Hf4WC5 (Immm)

Hf4WC5 was modelled from Ta4WC5 (Immm; itself made from TaC by substitution) by replacing Ta by Hf.

We optimised the atoms and lattice with plane-wave PBEsol in GPAW, keeping the symmetry. For comparison we relaxed it with the machine-learned potential PET-MAD-S 1.6.

Computing times, on virtual CPUs of a shared server
Method | k-points | One run
PBEsol (GPAW) | 10×10×10 | 8.4 min on 8 CPUs
PET-MAD-S 1.6 | n/a | under 1 s on 1 CPU
One run is the wall time to compute the 10-atom cell from scratch, at fixed geometry with those k-points, plus any analysis of its bands, orbitals and charges, which differs between methods.

The density of states is a broadened average over interpolated bands, and can be 20% or more from the value at the Fermi level itself. The formation energy's elemental references include diamond-cubic C.

The crystal is orthorhombic (Immm). Its primitive cell in extended XYZ format, in Å:
10
Lattice="-3.215 0 0 0 4.5544 0 1.6075 -2.2772 -8.0466" pbc="T T T"
C -1.607 0 -3.208
C 0 2.277 -1.531
C -1.607 0 0
C -1.607 0 -6.516
C 0 2.277 -4.839
Hf -1.607 2.277 -3.187
Hf 0 0 -1.596
Hf -1.607 2.277 -6.45
Hf 0 0 -4.86
W -1.607 2.277 0

Property | PBEsol | PET-MAD-S 1.6
Formation energy (eV/atom) | −0.793 | −0.895
Volume per atom (Å³) | 11.78 | 11.92
Bulk modulus (GPa) | n/a | 246
Density of states within 0.4 eV of E_F (states/eV per atom) | 0.26 | n/a

It has no band gap in PBEsol, and the states at the Fermi level are mainly Hf d, W d and C p.

At 0 K, PET-MAD-S 1.6 finds it unstable, with imaginary vibration in a supercell of 80 atoms (down to 34i cm⁻¹).